Computed properties of Sn3Si7C2 (Cm)

Sn3Si7C2 was derived from Ge3Si7C2 (Cm; itself made from Si by substitution) by replacing Ge by Sn.

Method
Structure relaxed by r2SCAN in the program VASP. Relaxed separately: PBEsol (VASP) and the machine-learned potential PET-OMat-S.

Computing times, on virtual CPUs of a shared Intel Xeon server
Method | k-points | One run
r2SCAN (VASP) | 9×5×9 | not given
r2SCAN (GPAW) | 9×5×9 | 20 min on 8 CPUs
PBEsol (VASP) | 9×5×9 | not given
LAK (VASP) | 9×5×9 | not given
PET-OMat-S | n/a | under 1 s on 1 CPU
One run is the wall time to compute the 12-atom cell from scratch, at fixed geometry with those k-points, plus any analysis of its bands, orbitals and charges, which differs between methods.

An atom moved by 0.9 Å as the cell relaxed, so its bonds may not be those that it was built with. The cell's proportions changed by 26% as it relaxed. A machine-learned potential finds that this structure, once disturbed, distorts and gains at least 8 meV per atom. The formation energy's elemental references include diamond-cubic C. The density of states is a broadened average over interpolated bands, and can be 20% or more from the value at the Fermi level itself.

Structure
data_Sn3Si7C2
_symmetry_space_group_name_H-M 'Cm'
_symmetry_Int_Tables_number 8
_cell_length_a 16.832
_cell_length_b 3.227
_cell_length_c 8.374
_cell_angle_alpha 90
_cell_angle_beta 105.49
_cell_angle_gamma 90
loop_
_atom_site_label
_atom_site_fract_x
_atom_site_fract_y
_atom_site_fract_z
C1 0.7409 0 0.1332
C2 0.5145 0 0.2242
Si1 0.179 0 0.1015
Si2 0.4811 0 0.4342
Si3 0.0799 0 0.2603
Si4 0.0841 0 0.8294
Si5 0.4778 0 0.7614
Si6 0.1043 0 0.556
Si7 0.4419 0 0.0143
Sn1 0.8412 0 0.3788
Sn2 0.7413 0 0.606
Sn3 0.814 0 0.9508

Stability
At 0 K, PET-OMat-S finds it unstable, with imaginary vibration in a supercell of 48 atoms (down to 60i cm⁻¹). In r2SCAN it is unstable against its elements.

Properties
Method | Formation energy (eV/atom) | Volume per atom (Å³) | Bulk modulus (GPa) | Density of states within 0.4 eV of E_F (states/eV per atom)
r2SCAN | 0.393 | 18.26 | n/a | 0.23
PBEsol | 0.310 | 17.98 | n/a | 0.25
PET-OMat-S | 0.362 | 18.70 | 70 | n/a

It has no band gap in r2SCAN.